Crystal record: HfZr2C (Cmmm)

HfZr2C was derived from HfTi2C (Cmmm) by replacing Ti by Zr.

Structure relaxed by r2SCAN in our DFT code. Relaxed separately: PBEsol (our DFT code).

Computing times, on virtual CPUs of a shared AMD EPYC server
Method | k-points | One run
r2SCAN (our DFT code) | 9×9×12 | 46 s on 1 CPU
PBEsol (our DFT code) | 9×9×12 | 40 s on 1 CPU
MVS (VASP) | 9×9×12 | not given
LAK (VASP) | 9×9×12 | not given
HSE06 (our DFT code) | 7×7×10 | 29 s on 4 CPUs
One run is the wall time to compute the 4-atom cell from scratch, at fixed geometry with those k-points, plus any analysis of its bands, orbitals and charges, which differs between methods.

The formation energy's elemental references include diamond-cubic C. The plasma energy is the unscreened one, from the bands' slopes on the Fermi surface, which was sampled on a fine grid of its own, and not on the k-mesh. It is not the plasmon's energy, which is shifted by transitions between bands. Among metals that have been measured, Drude fits to optical data mostly come within 10% of such values for simple and noble metals. They are up to about 40% lower for transition metals and their compounds, and lower still for strongly correlated ones. The mean over directions is a root mean square. Spin-orbit coupling can matter with Hf: in tests on metals with 5d elements, it lowered the plasma energy by 5% typically and 17% at most. The product ρλ of resistivity and mean free path follows from the Fermi surface alone, which was sampled on a fine grid of its own, and not on the k-mesh. It assumes one mean free path λ for all electrons, and gives neither ρ nor λ by itself. The smaller it is, the less resistivity a thin film's or wire's surfaces add. As a guide to real films it is rough: among metals that have been measured, fits to resistivity against thickness match it for some, and are larger for most, at times tenfold. The mean over directions is a harmonic one. Spin-orbit coupling can matter with Hf: in tests on W and Pt, it raised ρλ by 10 to 25%.

Method | Formation energy (eV/atom) | Volume per atom (Å³) | Drude plasma energy (mean over directions), in eV | Resistivity times mean free path, ρλ (mean over directions), in 10⁻¹⁶ Ω m²
r2SCAN | −0.493 | 18.73 | 4.02 | 14.7
PBEsol | −0.427 | 18.13 | 4.04 | 14.3

It has no band gap in r2SCAN, and the states at the Fermi level are mainly Zr d and Hf d. It has none in HSE06 either.

At 0 K, PBEsol finds an imaginary vibration in a supercell of 144 atoms, which may only come from too few k-points.

The crystal is orthorhombic (Cmmm). Its primitive cell in JSON:
{"lattice_angstrom": [[2.3138, -4.9119, 0.0], [2.3138, 4.9119, 0.0], [0.0, 0.0, 3.2958]], "species": ["C", "Zr", "Zr", "Hf"], "fractional": [[0.5, 0.5, 0.0], [0.6567, 0.3433, 0.5], [0.3433, 0.6567, 0.5], [0.0, 0.0, 0.0]]}